Relaxed structures: VGaO2

In VGaO2, every Ga atom was replaced by Al or In. Each began in the structure of VGaO2, and the atoms and the lattice relaxed within its symmetry.

VGaO2 (R-3m), relaxed in r2SCAN+D3(BJ) (our DFT code) (doubtful: the cells may be in different spin or electronic states, so their differences needn't come from the stated change):
{"group": "R-3m", "cell": {"a": 2.763, "c": 19.319}, "sites": [["Ga", "3a", 0, 0, 0], ["O", "6c", 0, 0, 0.107], ["V", "3b", 0, 0, 0.5]]}

VGaO2 (R-3m), relaxed in rMS-RPBEl (VASP) (doubtful: the cells may be in different spin or electronic states, so their differences needn't come from the stated change):
{"group": "R-3m", "cell": {"a": 2.813, "c": 19.937}, "sites": [["Ga", "3a", 0, 0, 0], ["O", "6c", 0, 0, 0.1096], ["V", "3b", 0, 0, 0.5]]}

VGaO2 (R-3m), relaxed in HSE06 (our DFT code) (doubtful: the cells may be in different spin or electronic states, so their differences needn't come from the stated change):
{"group": "R-3m", "cell": {"a": 2.765, "c": 19.349}, "sites": [["Ga", "3a", 0, 0, 0], ["O", "6c", 0, 0, 0.1076], ["V", "3b", 0, 0, 0.5]]}

VAlO2 (R-3m), unstable to distortion according to a learned potential, relaxed in PBEsol (our DFT code):
{"group": "R-3m", "cell": {"a": 2.763, "c": 18.61}, "sites": [["Al", "3a", 0, 0, 0], ["O", "6c", 0, 0, 0.103], ["V", "3b", 0, 0, 0.5]]}

VAlO2 (R-3m), unstable to distortion according to a learned potential, relaxed in r2SCAN+D3(BJ) (our DFT code) (doubtful: the cells may be in different spin or electronic states, so their differences needn't come from the stated change):
{"group": "R-3m", "cell": {"a": 2.78, "c": 18.483}, "sites": [["Al", "3a", 0, 0, 0], ["O", "6c", 0, 0, 0.1032], ["V", "3b", 0, 0, 0.5]]}

VAlO2 (R-3m), unstable to distortion according to a learned potential, relaxed in rMS-RPBEl (VASP) (doubtful: the cells may be in different spin or electronic states, so their differences needn't come from the stated change):
{"group": "R-3m", "cell": {"a": 2.801, "c": 18.732}, "sites": [["Al", "3a", 0, 0, 0], ["O", "6c", 0, 0, 0.103], ["V", "3b", 0, 0, 0.5]]}

VAlO2 (R-3m), unstable to distortion according to a learned potential, relaxed in HSE06 (our DFT code) (doubtful: the cells may be in different spin or electronic states, so their differences needn't come from the stated change):
{"group": "R-3m", "cell": {"a": 2.778, "c": 18.481}, "sites": [["Al", "3a", 0, 0, 0], ["O", "6c", 0, 0, 0.1037], ["V", "3b", 0, 0, 0.5]]}

VAlO2 (R-3m), unstable to distortion according to a learned potential, relaxed in LDA (CP2K):
{"group": "R-3m", "cell": {"a": 2.735, "c": 18.461}, "sites": [["Al", "3a", 0, 0, 0], ["O", "6c", 0, 0, 0.1027], ["V", "3b", 0, 0, 0.5]]}

VInO2 (R-3m), spin-polarized, relaxed in r2SCAN+D3(BJ) (our DFT code) (doubtful: the cells may be in different spin or electronic states, so their differences needn't come from the stated change):
{"group": "R-3m", "cell": {"a": 2.977, "c": 20.005}, "sites": [["In", "3a", 0, 0, 0], ["O", "6c", 0, 0, 0.1147], ["V", "3b", 0, 0, 0.5]]}

VInO2 (R-3m), spin-polarized, relaxed in rMS-RPBEl (VASP) (doubtful: the cells may be in different spin or electronic states, so their differences needn't come from the stated change):
{"group": "R-3m", "cell": {"a": 3.018, "c": 20.529}, "sites": [["In", "3a", 0, 0, 0], ["O", "6c", 0, 0, 0.1161], ["V", "3b", 0, 0, 0.5]]}

VInO2 (R-3m), spin-polarized, relaxed in HISS (our DFT code):
{"group": "R-3m", "cell": {"a": 3.013, "c": 19.55}, "sites": [["In", "3a", 0, 0, 0], ["O", "6c", 0, 0, 0.1141], ["V", "3b", 0, 0, 0.5]]}
